Relaxed structures: Li2Sn5

Films of Li2Sn5 with (100) faces were cut to different thicknesses. Each has the bulk's composition, and bare surfaces. The in-plane lattice was held at the bulk's, and all atoms relaxed.

Li2Sn5 (P4/mbm), relaxed in PBE+D3(BJ) (VASP):
{"group": "P4/mbm", "cell": {"a": 10.22, "c": 3.085}, "sites": [["Li", "4h", 0.1724, 0.6724, 0.5], ["Sn", "2d", 0, 0.5, 0], ["Sn", "8i", 0.0742, 0.2045, 0]]}

Li2Sn5 (P4/mbm), relaxed in PBE (SIESTA):
{"group": "P4/mbm", "cell": {"a": 10.44, "c": 3.146}, "sites": [["Li", "4h", 0.1723, 0.6723, 0.5], ["Sn", "2d", 0, 0.5, 0], ["Sn", "8i", 0.0742, 0.2051, 0]]}

The (100) surface of Li2Sn5 (P4/mbm), 5.1 Å film, relaxed in PBE+D3(BJ) (VASP):
7
Lattice="10.2177 0 0 0 3.0853 0 0 0 17.1928" pbc="T T F"
Sn 2.35 0 7.22
Sn 9.537 0 7.26
Li 7.108 1.543 7.305
Sn 5.109 0 8.596
Sn 0.681 0 9.933
Li 3.11 1.543 9.888
Sn 7.867 0 9.972

The (100) surface of Li2Sn5 (P4/mbm), 5.1 Å film, relaxed in PBE (SIESTA):
7
Lattice="10.44 0 0 0 3.1463 0 0 0 17.1928" pbc="T T F"
Sn 2.391 0 7.203
Sn 9.766 0 7.24
Li 7.285 1.573 7.314
Sn 5.22 0 8.596
Li 3.155 1.573 9.879
Sn 0.674 0 9.953
Sn 8.049 0 9.99

The (100) surface of Li2Sn5 (P4/mbm), 10.2 Å film, relaxed in PBE+D3(BJ) (VASP):
14
Lattice="10.2177 0 0 0 3.0853 0 0 0 22.3" pbc="T T F"
Sn 9.558 0 6.41
Li 7.064 1.543 7.082
Sn 1.803 0 8.117
Sn 4.918 0 8.348
Sn 8.326 0 9.264
Li 3.34 1.543 10.424
Sn 0.755 0 11.011
Sn 5.864 0 11.289
Li 8.449 1.543 11.876
Sn 3.217 0 13.036
Sn 10.026 0 13.952
Sn 6.911 0 14.183
Li 1.955 1.543 15.218
Sn 4.449 0 15.89

The (100) surface of Li2Sn5 (P4/mbm), 15.3 Å film, relaxed in PBE+D3(BJ) (VASP):
21
Lattice="10.2177 0 0 0 3.0853 0 0 0 27.4072" pbc="T T F"
Sn 9.646 0 6.645
Li 7.142 1.543 7.057
Sn 2.09 0 7.98
Sn 5.137 0 8.438
Sn 8.215 0 9.353
Li 3.459 1.543 10.385
Sn 0.847 0 10.746
Sn 5.856 0 11.476
Li 8.46 1.543 11.905
Sn 3.093 0 13.018
Sn 0 0 13.704
Sn 7.125 0 14.389
Li 1.757 1.543 15.503
Sn 4.361 0 15.931
Sn 9.371 0 16.661
Li 6.759 1.543 17.022
Sn 2.002 0 18.054
Sn 5.081 0 18.969
Sn 8.128 0 19.427
Li 3.076 1.543 20.35
Sn 0.572 0 20.762

The (100) surface of Li2Sn5 (P4/mbm), 15.3 Å film, relaxed in PBE (SIESTA):
21
Lattice="10.44 0 0 0 3.1463 0 0 0 27.4072" pbc="T T F"
Sn 9.846 0 6.591
Li 7.311 1.573 6.937
Sn 2.147 0 7.856
Sn 5.26 0 8.353
Sn 8.371 0 9.313
Li 3.513 1.573 10.277
Sn 0.866 0 10.672
Sn 5.95 0 11.44
Li 8.605 1.573 11.914
Sn 3.133 0 12.969
Sn 0 0 13.704
Sn 7.307 0 14.438
Li 1.834 1.573 15.494
Sn 4.49 0 15.967
Sn 9.574 0 16.735
Li 6.927 1.573 17.13
Sn 2.069 0 18.094
Sn 5.18 0 19.054
Sn 8.293 0 19.552
Li 3.129 1.573 20.471
Sn 0.594 0 20.816
